Relaxed structures: BaTiO3

Biaxial strain was applied to BaTiO3 in the (111) plane. Positive strain is tensile. The atoms and the rest of the lattice relaxed, so that the only stress is the imposed one.

BaTiO3 (Pm-3m), -1% biaxial strain in the (111) plane, relaxed in PBE (VASP):
{"group": "R-3m", "cell": {"a": 5.647, "c": 7.022}, "sites": [["Ba", "3b", 0, 0, 0.5], ["O", "9d", 0, 0.5, 0.5], ["Ti", "3a", 0, 0, 0]]}

BaTiO3 (Pm-3m), -2% biaxial strain in the (111) plane, relaxed in PBE (VASP):
{"group": "R-3m", "cell": {"a": 5.59, "c": 7.06}, "sites": [["Ba", "3b", 0, 0, 0.5], ["O", "9d", 0, 0.5, 0.5], ["Ti", "3a", 0, 0, 0]]}

BaTiO3 (Pm-3m), -3% biaxial strain in the (111) plane, relaxed in PBE (VASP):
{"group": "R-3m", "cell": {"a": 5.533, "c": 7.1}, "sites": [["Ba", "3b", 0, 0, 0.5], ["O", "9d", 0, 0.5, 0.5], ["Ti", "3a", 0, 0, 0]]}

BaTiO3 (Pm-3m), -3% biaxial strain in the (111) plane, other dimensions held, relaxed in PBE (VASP):
{"group": "R-3m", "cell": {"a": 5.533, "c": 6.986}, "sites": [["Ba", "3b", 0, 0, 0.5], ["O", "9d", 0, 0.5, 0.5], ["Ti", "3a", 0, 0, 0]]}
